Relaxed structures: CdZnSiO4

One point defect at a time was put into CdZnSiO4: O vacancy (site 1 of 2); Zn-on-Si antisite; Cd vacancy. The perfect cell has 28 atoms. Its lattice was held, and the atoms relaxed.

A neutral O vacancy (site 1 of 2) in CdZnSiO4 (I212121), 28-atom cell, relaxed in PBEsol (VASP):
27
Lattice="-6.7122 0 0 0 -7.0402 0 0 0 7.4251" pbc="T T T"
Cd -1.71 -5.849 0.03
O -3.459 -0.062 0.44
O -3.28 -3.407 0.505
Zn -0.047 -1.79 0.603
O -5.259 -1.38 1.844
O -5.24 -5.716 1.932
O -1.413 -4.816 1.886
Si -2.367 -3.463 1.905
O -1.48 -2.073 1.936
Si -4.294 -0.04 1.87
O -3.327 -7.039 3.211
Zn -0.008 -5.34 3.178
O -3.321 -3.675 3.228
Cd -4.998 -2.449 3.719
Cd -1.208 -0.771 3.788
Zn -3.385 -5.362 4.242
O -0.053 -3.659 4.2
O -4.99 -5.706 5.425
O -1.961 -4.873 5.535
Si -1.014 -3.512 5.535
O -1.894 -2.119 5.498
O -4.881 -1.394 5.604
Si -5.846 -0.068 5.553
Zn -3.318 -1.75 6.811
O -0.1 -3.452 6.929
O -0.022 -0.103 6.939
Cd -5.033 -4.674 7.415

A neutral Zn-on-Si antisite in CdZnSiO4 (I212121), 28-atom cell, spin-polarized, relaxed in PBEsol (VASP):
28
Lattice="-6.7122 0 0 0 -7.0402 0 0 0 7.4251" pbc="T T T"
Cd -5.057 -4.657 0.087
O -3.351 -0.093 0.285
O -3.234 -3.509 0.454
Zn -0.065 -1.793 0.474
O -5.253 -1.666 1.621
O -1.477 -2.129 1.794
O -1.477 -4.911 1.918
Si -2.365 -3.52 1.856
Zn -4.404 0 1.856
O -5.253 -5.374 2.092
Zn -0.065 -5.247 3.239
O -3.234 -3.532 3.259
O -3.351 -6.947 3.427
Cd -5.057 -2.383 3.626
Cd -1.648 -1.154 3.733
O -6.609 -6.966 4.19
O -0.105 -3.524 4.191
Zn -3.393 -5.227 4.275
O -1.881 -4.901 5.491
O -4.825 -5.641 5.58
Si -1 -3.52 5.569
O -1.881 -2.139 5.646
O -4.825 -1.399 5.557
Si -5.696 0 5.569
O -0.105 -3.516 6.947
Zn -3.393 -1.814 6.863
O -6.609 -0.074 6.948
Cd -1.648 -5.886 7.405

A neutral Cd vacancy in CdZnSiO4 (I212121), 28-atom cell, spin-polarized, relaxed in PBEsol (VASP):
27
Lattice="-6.7122 0 0 0 -7.0402 0 0 0 7.4251" pbc="T T T"
Cd -5.034 -4.755 0
O -3.379 -3.369 0.482
Zn -0.037 -1.654 0.548
O -3.553 -0.064 0.497
O -1.465 -4.912 1.837
Si -2.381 -3.568 1.779
O -1.459 -2.187 1.775
Si -4.362 -7.018 1.914
O -5.335 -1.318 1.92
O -5.226 -5.614 1.994
Zn -0.097 -5.305 3.117
O -3.378 -6.974 3.243
O -3.254 -3.622 3.2
Cd -5.034 -2.511 3.713
Cd -1.678 -1.229 3.713
O -6.69 -6.974 4.182
O -0.102 -3.622 4.225
Zn -3.259 -5.305 4.308
O -4.843 -5.614 5.431
Si -5.706 -7.018 5.511
O -4.733 -1.318 5.505
O -1.891 -4.912 5.588
Si -0.975 -3.568 5.646
O -1.897 -2.187 5.65
O -6.689 -3.369 6.943
Zn -3.319 -1.654 6.877
O -6.516 -0.064 6.928
